Relaxed structures: ScAlGe

In ScAlGe, one Ge atom in 10 was replaced by Si, Zn or Pb. All runs used one cell of 30 atoms, in which the atoms and the lattice relaxed.

ScAlGe (I4/mmm), relaxed in PBEsol (VASP):
{"group": "I4/mmm", "cell": {"a": 3.926, "c": 13.679}, "sites": [["Al", "4c", 0, 0.5, 0], ["Ge", "4e", 0, 0, 0.3597], ["Sc", "4e", 0, 0, 0.1613]]}

Si substituting for Ge in ScAlGe (I4/mmm), 1 in 10, relaxed in PBEsol (VASP):
{"group": "I4", "cell": {"a": 8.766, "c": 13.667}, "sites": [["Al", "4b", 0, 0.5, 0.4004], ["Al", "8c", 0.0994, 0.1991, 0.9008], ["Al", "8c", 0.1002, 0.1997, 0.3998], ["Ge", "2a", 0, 0, 0.76], ["Ge", "8c", 0.0994, 0.6999, 0.5403], ["Ge", "8c", 0.1001, 0.7, 0.26], ["Sc", "2a", 0, 0, 0.2354], ["Sc", "2a", 0, 0, 0.5616], ["Sc", "8c", 0.0994, 0.7021, 0.0616], ["Sc", "8c", 0.1, 0.7001, 0.7388], ["Si", "2a", 0, 0, 0.0368]]}

Zn substituting for Ge in ScAlGe (I4/mmm), 1 in 10, relaxed in PBEsol (VASP):
{"group": "I4", "cell": {"a": 8.776, "c": 13.712}, "sites": [["Al", "4b", 0, 0.5, 0.4002], ["Al", "8c", 0.0986, 0.198, 0.9019], ["Al", "8c", 0.1009, 0.2006, 0.4002], ["Ge", "2a", 0, 0, 0.758], ["Ge", "8c", 0.0998, 0.6992, 0.54], ["Ge", "8c", 0.101, 0.6994, 0.2603], ["Sc", "2a", 0, 0, 0.2401], ["Sc", "2a", 0, 0, 0.5594], ["Sc", "8c", 0.1006, 0.6996, 0.7375], ["Sc", "8c", 0.1012, 0.6994, 0.062], ["Zn", "2a", 0, 0, 0.0348]]}

Pb substituting for Ge in ScAlGe (I4/mmm), 1 in 10, relaxed in PBEsol (VASP):
{"group": "I4", "cell": {"a": 8.853, "c": 13.76}, "sites": [["Al", "4b", 0, 0.5, 0.3981], ["Al", "8c", 0.0987, 0.202, 0.4008], ["Al", "8c", 0.102, 0.2025, 0.8975], ["Ge", "2a", 0, 0, 0.7588], ["Ge", "8c", 0.1005, 0.6997, 0.2588], ["Ge", "8c", 0.104, 0.7009, 0.54], ["Pb", "2a", 0, 0, 0.0502], ["Sc", "2a", 0, 0, 0.2532], ["Sc", "2a", 0, 0, 0.5585], ["Sc", "8c", 0.1002, 0.6993, 0.7381], ["Sc", "8c", 0.1032, 0.6875, 0.0605]]}
